Relaxed structures: SrNbSbS6

In SrNbSbS6, every Sb atom was replaced by P, As or Bi. Each began in the structure of SrNbSbS6, and the atoms and the lattice relaxed within its symmetry.

SrNbPS6 (P312), held on the lattice of SrNbSbS6, relaxed in LDA (VASP):
{"group": "P312", "cell": {"a": 6.416, "c": 6.094}, "sites": [["Nb", "1f", "2/3", "1/3", 0.5], ["P", "1b", 0, 0, 0.5], ["S", "6l", 0.3144, 0.0509, 0.2848], ["Sr", "1c", "1/3", "2/3", 0]]}
